AuPF6 (F-43m)

This crystal was built from AuAsF6 (Fm-3m; itself a constructed crystal) by replacing As by P, then relaxing it anew from a structure of space group F-43m.

How was it computed?
Structure relaxed by PBEsol in the program Quantum ESPRESSO. Also run on that structure: the hybrid HSE06 (VASP). Relaxed separately: the machine-learned potential SevenNet-0.

Computing times, on virtual CPUs of a shared Intel Xeon server
Method | k-points | One run
PBEsol (Quantum ESPRESSO) | 5×5×5 | 1.8 min on 1 CPU
r2SCAN (GPAW) | 5×5×5 | not given
mTASK (VASP) | 5×5×5 | not given
DSH (VASP) | 3×3×3 | not given
HSE06 (VASP) | 3×3×3 | not given
RPA@r2SCAN (VASP) | n/a | not given
SevenNet-0 | n/a | under 1 s on 1 CPU
One run is the wall time to compute the 8-atom cell from scratch, at fixed geometry with those k-points, plus any analysis of its bands, orbitals and charges, which differs between methods. One run of DSH (VASP) leaves out the run for its permittivity. Semilocal runs correct the energies, forces and stresses of HSE06 (VASP) for a coarse k-mesh, and a single run's time leaves them out. The RPA's time for a cell covers about twenty starts of its program, on the primitive cell and several k-meshes, which count as one run.

A machine-learned potential finds that this structure, once disturbed, distorts and gains at least 11 meV per atom. The formation energy's elemental references include orthorhombic P. The HSE06 k-mesh is coarse, which can put its gap about 0.05 eV off.

What does the calculation predict?
Property | Method and value
Band gap (eV) | PBEsol gives 1.11, HSE06 gives 3.33
Formation energy (eV/atom) | PBEsol gives −1.961, SevenNet-0 gives −1.910
Volume per atom (Å³) | PBEsol gives 14.40, SevenNet-0 gives 14.66
Harmonic-mean electron mass (m_e) | PBEsol gives 0.559, HSE06 gives 0.614

In PBEsol the gap is indirect; the valence edge is mainly Au d; the conduction edge is mainly Au s. The hybrid DSH in the program VASP disagrees on the band gap, giving 6.56 eV.

What is known of its stability?
At 0 K, SevenNet-0 finds it unstable against strain. In PBEsol another structure, of space group C2/c, lies 31 meV/atom lower. The RPA's numerical error is about 5 meV per atom in a crystal with a clear gap and 15 in one without, or at times three times that, so it doesn't resolve smaller differences. In RPA@r2SCAN (VASP), at the PBEsol geometry and so with some strain energy, this crystal's formation energy from the elements is −2.048 eV/atom, and another structure, of space group Fm-3m, lies 29 meV/atom higher.

Where are the atoms?
The crystal is cubic (F-43m). Its primitive cell in POSCAR format:
AuPF6
1.0
0 3.8615 3.8615
3.8615 0 3.8615
3.8615 3.8615 0
F P Au
6 1 1
Direct
0.9615 0.5385 0.5385
0.9615 0.9615 0.5385
0.5385 0.9615 0.9615
0.5385 0.5385 0.9615
0.5385 0.9615 0.5385
0.9615 0.5385 0.9615
0.75 0.75 0.75
0 0 0